Relaxed structures: Sc3InN2

In Sc3InN2, one N atom in 12 was replaced by C or As. All runs used one cell of 36 atoms, in which the atoms and the lattice relaxed.

Sc3InN2 (P63/mmc), relaxed in r2SCAN+SOC:
{"group": "P6_3/mmc", "cell": {"a": 3.238, "c": 19.999}, "sites": [["In", "2b", 0, 0, 0.25], ["N", "4f", "1/3", "2/3", 0.5668], ["Sc", "2a", 0, 0, 0], ["Sc", "4f", "1/3", "2/3", 0.1238]]}

Sc3InN2 (P63/mmc), relaxed in HSE06:
{"group": "P6_3/mmc", "cell": {"a": 3.234, "c": 19.961}, "sites": [["In", "2b", 0, 0, 0.25], ["N", "4f", "1/3", "2/3", 0.0667], ["Sc", "2a", 0, 0, 0], ["Sc", "4f", "1/3", "2/3", 0.6239]]}

Sc3InN2 (P63/mmc), relaxed in HISS:
{"group": "P6_3/mmc", "cell": {"a": 3.229, "c": 19.872}, "sites": [["In", "2b", 0, 0, 0.25], ["N", "4f", "1/3", "2/3", 0.0667], ["Sc", "2a", 0, 0, 0], ["Sc", "4f", "1/3", "2/3", 0.6246]]}

C substituting for N in Sc3InN2 (P63/mmc), 1 in 12, relaxed in r2SCAN:
{"group": "P31m", "cell": {"a": 5.619, "c": 20.113}, "sites": [["C", "1a", 0, 0, 0.5665], ["In", "3c", 0, 0.6661, 0.7512], ["In", "3c", 0, 0.6669, 0.2494], ["N", "1a", 0, 0, 0.9344], ["N", "2b", "1/3", "2/3", 0.5658], ["N", "2b", "1/3", "2/3", 0.9345], ["N", "3c", 0, 0.3333, 0.0671], ["N", "3c", 0, 0.3339, 0.4312], ["Sc", "1a", 0, 0, 0.1238], ["Sc", "1a", 0, 0, 0.3758], ["Sc", "2b", "1/3", "2/3", 0.1238], ["Sc", "2b", "1/3", "2/3", 0.3755], ["Sc", "3c", 0, 0.3334, 0.8778], ["Sc", "3c", 0, 0.3369, 0.6231], ["Sc", "3c", 0, 0.6666, 0.0008], ["Sc", "3c", 0, 0.6667, 0.4995]]}

C substituting for N in Sc3InN2 (P63/mmc), 1 in 12, relaxed in PBEsol:
{"group": "P31m", "cell": {"a": 5.568, "c": 20.033}, "sites": [["C", "1a", 0, 0, 0.4335], ["In", "3c", 0, 0.6664, 0.2488], ["In", "3c", 0, 0.6668, 0.7506], ["N", "1a", 0, 0, 0.0657], ["N", "2b", "1/3", "2/3", 0.0657], ["N", "2b", "1/3", "2/3", 0.4341], ["N", "3c", 0, 0.3333, 0.9329], ["N", "3c", 0, 0.3339, 0.5686], ["Sc", "1a", 0, 0, 0.6236], ["Sc", "1a", 0, 0, 0.877], ["Sc", "2b", "1/3", "2/3", 0.624], ["Sc", "2b", "1/3", "2/3", 0.877], ["Sc", "3c", 0, 0.3333, 0.1215], ["Sc", "3c", 0, 0.3372, 0.3774], ["Sc", "3c", 0, 0.6661, 0.5007], ["Sc", "3c", 0, 0.6667, 0.9993]]}

C substituting for N in Sc3InN2 (P63/mmc), 1 in 12, relaxed in r2SCAN+SOC:
{"group": "P31m", "cell": {"a": 5.619, "c": 20.104}, "sites": [["C", "1a", 0, 0, 0.4335], ["In", "3c", 0, 0.3331, 0.7506], ["In", "3c", 0, 0.3338, 0.2488], ["N", "1a", 0, 0, 0.0656], ["N", "2b", "1/3", "2/3", 0.0656], ["N", "2b", "1/3", "2/3", 0.4341], ["N", "3c", 0, 0.6661, 0.5688], ["N", "3c", 0, 0.6667, 0.9329], ["Sc", "1a", 0, 0, 0.6243], ["Sc", "1a", 0, 0, 0.8762], ["Sc", "2b", "1/3", "2/3", 0.6246], ["Sc", "2b", "1/3", "2/3", 0.8761], ["Sc", "3c", 0, 0.3333, 0.5005], ["Sc", "3c", 0, 0.3334, 0.9993], ["Sc", "3c", 0, 0.6631, 0.3768], ["Sc", "3c", 0, 0.6667, 0.1223]]}

C substituting for N in Sc3InN2 (P63/mmc), 1 in 12, relaxed in HSE06:
{"group": "P31m", "cell": {"a": 5.611, "c": 20.076}, "sites": [["C", "1a", 0, 0, 0.5663], ["In", "3c", 0, 0.6661, 0.7512], ["In", "3c", 0, 0.667, 0.2494], ["N", "1a", 0, 0, 0.9344], ["N", "2b", "1/3", "2/3", 0.5659], ["N", "2b", "1/3", "2/3", 0.9345], ["N", "3c", 0, 0.3333, 0.0671], ["N", "3c", 0, 0.334, 0.4312], ["Sc", "1a", 0, 0, 0.1239], ["Sc", "1a", 0, 0, 0.3757], ["Sc", "2b", "1/3", "2/3", 0.1239], ["Sc", "2b", "1/3", "2/3", 0.3755], ["Sc", "3c", 0, 0.3334, 0.8777], ["Sc", "3c", 0, 0.3365, 0.6231], ["Sc", "3c", 0, 0.6666, 0.0008], ["Sc", "3c", 0, 0.6668, 0.4996]]}

C substituting for N in Sc3InN2 (P63/mmc), 1 in 12, relaxed in HISS:
{"group": "P31m", "cell": {"a": 5.606, "c": 19.972}, "sites": [["C", "1a", 0, 0, 0.4336], ["In", "3c", 0, 0.666, 0.2489], ["In", "3c", 0, 0.6672, 0.7505], ["N", "1a", 0, 0, 0.0656], ["N", "2b", "1/3", "2/3", 0.0655], ["N", "2b", "1/3", "2/3", 0.4341], ["N", "3c", 0, 0.3334, 0.933], ["N", "3c", 0, 0.3341, 0.5689], ["Sc", "1a", 0, 0, 0.6249], ["Sc", "1a", 0, 0, 0.8754], ["Sc", "2b", "1/3", "2/3", 0.6252], ["Sc", "2b", "1/3", "2/3", 0.8754], ["Sc", "3c", 0, 0.3333, 0.1232], ["Sc", "3c", 0, 0.3363, 0.3761], ["Sc", "3c", 0, 0.6666, 0.9993], ["Sc", "3c", 0, 0.6671, 0.5002]]}

As substituting for N in Sc3InN2 (P63/mmc), 1 in 12, relaxed in r2SCAN:
{"group": "P31m", "cell": {"a": 5.69, "c": 20.163}, "sites": [["As", "1a", 0, 0, 0.4277], ["In", "3c", 0, 0.3294, 0.2453], ["In", "3c", 0, 0.3307, 0.7522], ["N", "1a", 0, 0, 0.0647], ["N", "2b", "1/3", "2/3", 0.0646], ["N", "2b", "1/3", "2/3", 0.4355], ["N", "3c", 0, 0.6658, 0.5719], ["N", "3c", 0, 0.6664, 0.9329], ["Sc", "1a", 0, 0, 0.6256], ["Sc", "1a", 0, 0, 0.8769], ["Sc", "2b", "1/3", "2/3", 0.6284], ["Sc", "2b", "1/3", "2/3", 0.8766], ["Sc", "3c", 0, 0.3335, 0.9987], ["Sc", "3c", 0, 0.3559, 0.5052], ["Sc", "3c", 0, 0.6152, 0.3716], ["Sc", "3c", 0, 0.6668, 0.1206]]}

As substituting for N in Sc3InN2 (P63/mmc), 1 in 12, relaxed in PBEsol:
{"group": "P31m", "cell": {"a": 5.637, "c": 20.085}, "sites": [["As", "1a", 0, 0, 0.4271], ["In", "3c", 0, 0.3292, 0.2453], ["In", "3c", 0, 0.3314, 0.7521], ["N", "1a", 0, 0, 0.0648], ["N", "2b", "1/3", "2/3", 0.0647], ["N", "2b", "1/3", "2/3", 0.4359], ["N", "3c", 0, 0.6663, 0.5718], ["N", "3c", 0, 0.6665, 0.9328], ["Sc", "1a", 0, 0, 0.625], ["Sc", "1a", 0, 0, 0.8777], ["Sc", "2b", "1/3", "2/3", 0.6275], ["Sc", "2b", "1/3", "2/3", 0.8774], ["Sc", "3c", 0, 0.3335, 0.9987], ["Sc", "3c", 0, 0.3549, 0.5054], ["Sc", "3c", 0, 0.6122, 0.3724], ["Sc", "3c", 0, 0.6668, 0.1198]]}

As substituting for N in Sc3InN2 (P63/mmc), 1 in 12, relaxed in r2SCAN+SOC:
{"group": "P31m", "cell": {"a": 5.69, "c": 20.154}, "sites": [["As", "1a", 0, 0, 0.5722], ["In", "3c", 0, 0.6694, 0.2478], ["In", "3c", 0, 0.6706, 0.7547], ["N", "1a", 0, 0, 0.9353], ["N", "2b", "1/3", "2/3", 0.5645], ["N", "2b", "1/3", "2/3", 0.9354], ["N", "3c", 0, 0.3336, 0.0672], ["N", "3c", 0, 0.3342, 0.428], ["Sc", "1a", 0, 0, 0.1231], ["Sc", "1a", 0, 0, 0.3744], ["Sc", "2b", "1/3", "2/3", 0.1235], ["Sc", "2b", "1/3", "2/3", 0.3716], ["Sc", "3c", 0, 0.3332, 0.8794], ["Sc", "3c", 0, 0.3847, 0.6285], ["Sc", "3c", 0, 0.6441, 0.4948], ["Sc", "3c", 0, 0.6665, 0.0014]]}

As substituting for N in Sc3InN2 (P63/mmc), 1 in 12, relaxed in HSE06:
{"group": "P31m", "cell": {"a": 5.682, "c": 20.125}, "sites": [["As", "1a", 0, 0, 0.5716], ["In", "3c", 0, 0.6694, 0.2479], ["In", "3c", 0, 0.6706, 0.7545], ["N", "1a", 0, 0, 0.9353], ["N", "2b", "1/3", "2/3", 0.5648], ["N", "2b", "1/3", "2/3", 0.9354], ["N", "3c", 0, 0.3336, 0.0671], ["N", "3c", 0, 0.3344, 0.428], ["Sc", "1a", 0, 0, 0.1232], ["Sc", "1a", 0, 0, 0.3745], ["Sc", "2b", "1/3", "2/3", 0.1235], ["Sc", "2b", "1/3", "2/3", 0.3716], ["Sc", "3c", 0, 0.3332, 0.8793], ["Sc", "3c", 0, 0.3834, 0.6285], ["Sc", "3c", 0, 0.6434, 0.4949], ["Sc", "3c", 0, 0.6664, 0.0013]]}

As substituting for N in Sc3InN2 (P63/mmc), 1 in 12, relaxed in HISS:
{"group": "P31m", "cell": {"a": 5.675, "c": 20.033}, "sites": [["As", "1a", 0, 0, 0.5714], ["In", "3c", 0, 0.6692, 0.2479], ["In", "3c", 0, 0.6713, 0.7543], ["N", "1a", 0, 0, 0.9353], ["N", "2b", "1/3", "2/3", 0.5649], ["N", "2b", "1/3", "2/3", 0.9354], ["N", "3c", 0, 0.3335, 0.067], ["N", "3c", 0, 0.3347, 0.4282], ["Sc", "1a", 0, 0, 0.1239], ["Sc", "1a", 0, 0, 0.3739], ["Sc", "2b", "1/3", "2/3", 0.1242], ["Sc", "2b", "1/3", "2/3", 0.3709], ["Sc", "3c", 0, 0.3332, 0.8785], ["Sc", "3c", 0, 0.3816, 0.6293], ["Sc", "3c", 0, 0.6433, 0.495], ["Sc", "3c", 0, 0.6664, 0.0013]]}
